Relaxed structures: Ba2CuGa3Ge4

One point defect at a time was put into Ba2CuGa3Ge4: Ge-on-Ga antisite (5-fold site); Ge interstitial; H interstitial. The perfect cell has 30 atoms. Its lattice was held, and the atoms relaxed.

Ba2CuGa3Ge4 (P-4m2), relaxed in r2SCAN:
{"group": "P-4m2", "cell": {"a": 4.643, "c": 10.21}, "sites": [["Ba", "2g", 0, 0.5, 0.756], ["Cu", "1a", 0, 0, 0], ["Ga", "1b", 0.5, 0.5, 0], ["Ga", "2g", 0, 0.5, 0.3748], ["Ge", "1c", 0.5, 0.5, 0.5], ["Ge", "1d", 0, 0, 0.5], ["Ge", "2g", 0, 0.5, 0.1221]]}

Ba2CuGa3Ge4 (P-4m2), relaxed in PBEsol:
{"group": "P-4m2", "cell": {"a": 4.594, "c": 10.114}, "sites": [["Ba", "2g", 0, 0.5, 0.7564], ["Cu", "1a", 0, 0, 0], ["Ga", "1b", 0.5, 0.5, 0], ["Ga", "2g", 0, 0.5, 0.3733], ["Ge", "1c", 0.5, 0.5, 0.5], ["Ge", "1d", 0, 0, 0.5], ["Ge", "2g", 0, 0.5, 0.1208]]}

A neutral Ge-on-Ga antisite (5-fold site) in Ba2CuGa3Ge4 (P-4m2), 30-atom cell, relaxed in r2SCAN:
30
Lattice="-4.6427 -4.6427 0 0 0 -10.2099 9.2854 -4.6427 0" pbc="T T T"
Ga 2.321 -2.321 -10.209
Ge 2.328 -4.654 -8.967
Ge -2.328 -4.631 -8.967
Ge 6.964 -4.643 -8.957
Ba 4.643 -6.964 -7.682
Ba 0.015 -2.327 -7.733
Ba 4.628 -2.316 -7.733
Ga -2.317 -4.638 -6.372
Ga 2.317 -4.647 -6.372
Ga 6.964 -4.643 -6.349
Ge 2.277 -6.956 -5.098
Ge 0 -4.643 -5.109
Ge 4.629 -4.61 -5.102
Ge -2.277 -2.329 -5.098
Ge 2.321 -2.321 -5.114
Ge 0.013 -0.033 -5.102
Ge 4.643 -6.964 -3.883
Ga 0.02 -2.331 -3.824
Ga 4.623 -2.312 -3.824
Ba -2.316 -4.638 -2.491
Ba 2.316 -4.647 -2.491
Ba 6.964 -4.643 -2.504
Ge 4.643 -6.964 -1.241
Ge 0.01 -2.325 -1.247
Ge 4.633 -2.317 -1.247
Cu 4.637 -9.276 -0.007
Ga 2.303 -6.972 0
Cu 4.648 -4.652 -0.007
Cu 0 -4.643 0
Ga -2.303 -2.313 0

A neutral Ge-on-Ga antisite (5-fold site) in Ba2CuGa3Ge4 (P-4m2), 30-atom cell, relaxed in PBEsol:
30
Lattice="-4.5945 -4.5945 0 0 0 -10.1145 9.1889 -4.5945 0" pbc="T T T"
Ga 2.288 -6.901 -10.113
Ga -2.288 -2.287 -10.113
Ga 2.297 -2.297 -10.113
Ge -2.306 -4.583 -8.896
Ge 2.306 -4.606 -8.896
Ge 6.892 -4.594 -8.882
Ba 0.013 -2.303 -7.668
Ba 4.581 -2.291 -7.668
Ba 4.594 -6.892 -7.608
Ga -2.294 -4.591 -6.33
Ga 2.294 -4.598 -6.33
Ga 6.892 -4.594 -6.305
Ge 2.251 -6.883 -5.051
Ge 0 -4.594 -5.064
Ge 4.582 -4.553 -5.054
Ge -2.251 -2.306 -5.051
Ge 2.297 -2.297 -5.067
Ge 0.012 -0.041 -5.054
Ga -0.021 -6.876 -3.773
Ge 4.594 -6.892 -3.834
Ga 0.021 -2.313 -3.773
Ba -2.294 -4.59 -2.462
Ba 2.294 -4.598 -2.462
Ba 6.892 -4.594 -2.477
Ge -0.006 -6.887 -1.221
Ge 4.594 -6.892 -1.219
Ge 0.006 -2.302 -1.221
Cu 4.587 -9.18 -0.005
Cu 0 -4.594 0
Cu 4.602 -4.603 -0.005

A neutral Ge interstitial in Ba2CuGa3Ge4 (P-4m2), 30-atom cell, relaxed in r2SCAN:
31
Lattice="-4.6427 -4.6427 0 0 0 -10.2099 9.2854 -4.6427 0" pbc="T T T"
Ge 6.057 -5.389 -9.346
Ge 7.885 -3.95 -9.346
Ge -2.091 -4.874 -8.903
Ge 2.105 -4.465 -8.903
Ba 4.751 -2.45 -7.813
Ba -0.094 -2.246 -7.813
Ba 4.65 -6.991 -7.254
Ga -2.322 -4.691 -6.382
Ga 6.971 -4.669 -6.446
Ga 2.337 -4.648 -6.382
Ge 0.007 -4.669 -5.215
Ge 2.328 -2.348 -5.194
Ge 2.26 -7.017 -5.11
Ge 4.691 -4.603 -5.101
Ge -2.245 -2.322 -5.11
Ge -0.034 -0.093 -5.101
Ga 4.65 -6.991 -3.896
Ga 0.005 -2.351 -3.872
Ga 4.652 -2.345 -3.872
Ba -2.251 -4.722 -2.755
Ba 2.265 -4.617 -2.755
Ba 6.971 -4.669 -2.414
Ge 4.65 -6.991 -1.351
Ge -0.005 -2.361 -1.297
Ge 4.661 -2.336 -1.297
Cu -4.086 -4.731 -0.186
Cu 4.101 -4.608 -0.186
Ga 2.359 -6.51 -0.091
Cu 0.007 -4.669 -0.066
Ga -2.345 -2.829 -0.091
Ga 2.328 -2.348 -0.106

A neutral Ge interstitial in Ba2CuGa3Ge4 (P-4m2), 30-atom cell, relaxed in PBEsol:
31
Lattice="-4.5945 -4.5945 0 0 0 -10.1145 9.1889 -4.5945 0" pbc="T T T"
Ge 5.959 -5.322 -9.247
Ge 7.838 -3.92 -9.247
Ge -2.053 -4.827 -8.806
Ge 2.067 -4.414 -8.806
Ba 4.693 -2.42 -7.742
Ba -0.085 -2.228 -7.742
Ba 4.601 -6.918 -7.166
Ga 6.899 -4.621 -6.479
Ga -2.313 -4.622 -6.315
Ga 2.327 -4.62 -6.315
Ge 0.007 -4.621 -5.168
Ge 2.231 -6.975 -5.064
Ge 4.665 -4.553 -5.054
Ge -2.217 -2.267 -5.064
Ge 2.304 -2.324 -5.146
Ge -0.057 -0.095 -5.054
Ga 4.601 -6.918 -3.844
Ga 0.014 -2.333 -3.82
Ga 4.595 -2.314 -3.82
Ba -2.229 -4.662 -2.742
Ba 2.244 -4.58 -2.742
Ba 6.899 -4.621 -2.367
Ge 0.032 -6.896 -1.276
Ge 4.601 -6.918 -1.315
Ge -0.018 -2.345 -1.276
Cu -4.019 -4.719 -0.201
Cu 4.034 -4.523 -0.201
Ga 2.33 -6.445 -0.09
Cu 0.007 -4.621 -0.082
Ga -2.316 -2.796 -0.09
Ga 2.304 -2.324 -0.127

A neutral H interstitial in Ba2CuGa3Ge4 (P-4m2), 30-atom cell, relaxed in r2SCAN:
31
Lattice="-4.6427 -4.6427 0 0 0 -10.2099 9.2854 -4.6427 0" pbc="T T T"
Ga 2.25 -6.913 -10.19
Cu -0.002 -4.766 -10.184
Ga -2.235 -2.303 -10.169
Ga 2.298 -2.34 -10.165
Cu 4.647 -4.531 -10.134
Cu -0.013 -0.421 -10.056
Ge -2.337 -4.666 -8.93
Ge 2.326 -4.635 -8.912
Ge 6.978 -4.617 -8.939
Ba 4.661 -6.973 -7.74
Ba -0.007 -2.415 -7.594
Ba 4.627 -2.333 -7.63
Ga 7.005 -4.632 -6.356
Ga -2.363 -4.685 -6.334
Ga 2.319 -4.678 -6.329
Ge 2.349 -6.972 -5.073
Ge -0.042 -4.698 -5.059
Ge 4.681 -4.643 -5.102
Ge 2.294 -2.364 -5.062
Ge -2.317 -2.328 -5.093
Ge -4.642 -4.641 -5.047
Ga 4.686 -6.912 -3.845
Ga -0.023 -2.363 -3.808
Ga 4.626 -2.353 -3.81
Ba 2.313 -4.68 -2.503
Ba -2.373 -4.668 -2.444
Ba 7.027 -4.615 -2.447
Ge 4.673 -6.76 -1.259
Ge 0.025 -2.537 -1.238
Ge 4.591 -2.372 -1.239
H 4.652 -8.504 -1.085

A neutral H interstitial in Ba2CuGa3Ge4 (P-4m2), 30-atom cell, relaxed in PBEsol:
31
Lattice="-4.5945 -4.5945 0 0 0 -10.1145 9.1889 -4.5945 0" pbc="T T T"
Ga 2.242 -6.857 -10.093
Cu -0.001 -4.716 -10.076
Ga -2.229 -2.284 -10.071
Ga 2.282 -2.307 -10.067
Cu 4.595 -4.48 -10.031
Cu -0.011 -0.385 -9.968
Ge -2.307 -4.606 -8.857
Ge 6.899 -4.573 -8.865
Ge 2.298 -4.59 -8.843
Ba 4.607 -6.902 -7.663
Ba 4.582 -2.305 -7.56
Ba -0.004 -2.381 -7.535
Ga -2.333 -4.631 -6.289
Ga 2.296 -4.624 -6.285
Ga 6.925 -4.593 -6.31
Ge 4.625 -4.596 -5.052
Ge 2.322 -6.903 -5.025
Ge -0.032 -4.637 -5.012
Ge 9.187 -4.594 -4.999
Ge -2.296 -2.307 -5.042
Ge 2.277 -2.332 -5.014
Ga 4.628 -6.847 -3.784
Ga -0.02 -2.33 -3.756
Ga 4.585 -2.324 -3.763
Ba 2.293 -4.627 -2.47
Ba -2.345 -4.619 -2.419
Ba 6.947 -4.573 -2.421
Ge 4.618 -6.68 -1.221
Ge 0.023 -2.517 -1.211
Ge 4.553 -2.34 -1.218
H 4.604 -8.484 -1.141
